Computed properties of BaSr4Sc (Amm2)

This crystal was built from Ba5Ca (P-62m) by replacing 80% of the Ba by Sr in an ordered pattern, then replacing Ca by Sc.

The geometry is from r2SCAN (500 eV cutoff) under symmetry constraints. Values from the hybrid HSE06, PBEsol and the machine-learned potential PET-OMat-S follow a separate relaxation.

Computing times, on virtual CPUs of a shared AMD EPYC server
Method | k-points | One run
r2SCAN | 7×7×6 | 2.3 min on 1 CPU
PBEsol | 7×7×6 | 2.1 min on 1 CPU
r2SCAN+SOC | 7×7×6 | 2.2 min on 2 CPUs
HSE06 | 7×7×6 | 3.1 min on 8 CPUs
PET-OMat-S | n/a | under 1 s on 1 CPU
One run is the wall time to compute the 6-atom cell from scratch, at fixed geometry with those k-points, plus any analysis of its bands, orbitals and charges, which differs between methods.

HSE06 tends to make a metal's bands too wide and its moments too large, so a GGA is often nearer to measurement. The density of states is a broadened average over interpolated bands, and can be 20% or more from the value at the Fermi level itself.

The crystal is orthorhombic (Amm2). Its primitive cell in POSCAR format:
BaSr4Sc
1.0
7.1295 -0.0412 0
-3.6004 6.2361 0
0 0 6.7471
Sc Sr Ba
1 4 1
Direct
0 0.9971 0
0.6629 0.3258 0
0.3371 0.6629 0
0.6822 0.0042 0.5
0.3178 0.322 0.5
0 0.688 0.5

Method | Formation energy (eV/atom) | Volume per atom (Å³) | Density of states at E_F (states/eV per atom)
r2SCAN | 0.236 | 49.83 | 2.01
HSE06 | 0.252 | 50.65 | 1.39
PBEsol | 0.208 | 45.52 | 1.89
PET-OMat-S | 0.212 | 49.03 | n/a

It has no band gap in r2SCAN, and the states at the Fermi level are mainly Sc d and Sr d. It has none in HSE06 either.

At 0 K, PET-OMat-S finds almost no stiffness against one strain. In r2SCAN it is unstable against its elements.